Computed properties of UCo2Ni2In (P-4m2)

This crystal was built from UCo4Sn (F-43m) by making a 1 + 1 superlattice of Co and Ni (001) planes, then replacing Sn by In, then rearranging the Ni and Co atoms into a pattern of space group P-4m2.

How was it computed?
r2SCAN: meta-GGA DFT (our DFT code), gave the structure
HSE06: hybrid DFT (our DFT code), at the r2SCAN geometry
PBEsol: plane-wave DFT (our DFT code), relaxed for itself

Computing times, on virtual CPUs of a shared AMD EPYC server
Method | k-points | One run
r2SCAN (our DFT code) | 7×7×5 | 2.4 min on 2 CPUs
r2SCAN (VASP) | 7×7×5 | not given
PBEsol (our DFT code) | 7×7×5 | 68 s on 2 CPUs
v2-sregTM (VASP) | 7×7×5 | not given
r2SCAN+rVV10 (our DFT code) | 7×7×5 | 2.8 min on 1 CPU
HSE06 (our DFT code) | 7×7×5 | 2.5 min on 16 CPUs
One run is the wall time to compute the 12-atom cell from scratch, at fixed geometry with those k-points, plus any analysis of its bands, orbitals and charges, which differs between methods.

The properties listed below are for a state with no moment on Co or Ni. Spin-orbit coupling is left out of the properties listed below, though it is strong in a 5f shell. Spin-orbit coupling splits 5f bands by about 1 eV, so the gaps, masses and densities of states of a method without it are rough. HSE06 tends to make a metal's bands too wide and its moments too large, so a GGA is often nearer to measurement. The density of states is a broadened average over interpolated bands, and can be 20% or more from the value at the Fermi level itself.

What does the calculation predict?
Formation energy (eV/atom): r2SCAN gives −0.060, PBEsol gives −0.159
Volume per atom (Å³): r2SCAN gives 13.77, PBEsol gives 13.58
Density of states within 0.4 eV of E_F (states/eV per atom): r2SCAN gives 1.07, HSE06 gives 0.54, PBEsol gives 1.24

It has no band gap in r2SCAN, and the states at the Fermi level are mainly Co d, U f and Ni d. It has none in HSE06 either.

What is known of its stability?
At 0 K, the machine-learned potential SevenNet-0 finds no imaginary vibration in a supercell of 48 atoms. In r2SCAN another ordering, of space group C2221, lies 3 meV/atom lower.

Where are the atoms?
{"space_group": "P-4m2 (No. 115)", "abc_angstrom": [4.889, 4.889, 6.912], "angles": [90, 90, 90], "sites": [["Ni", "4k", 0.5, 0.2512, 0.3759], ["Co", "4j", 0.2464, 0, 0.1227], ["In", "2g", 0, 0.5, 0.2459], ["U", "1d", 0, 0, 0.5], ["U", "1b", 0.5, 0.5, 0]]}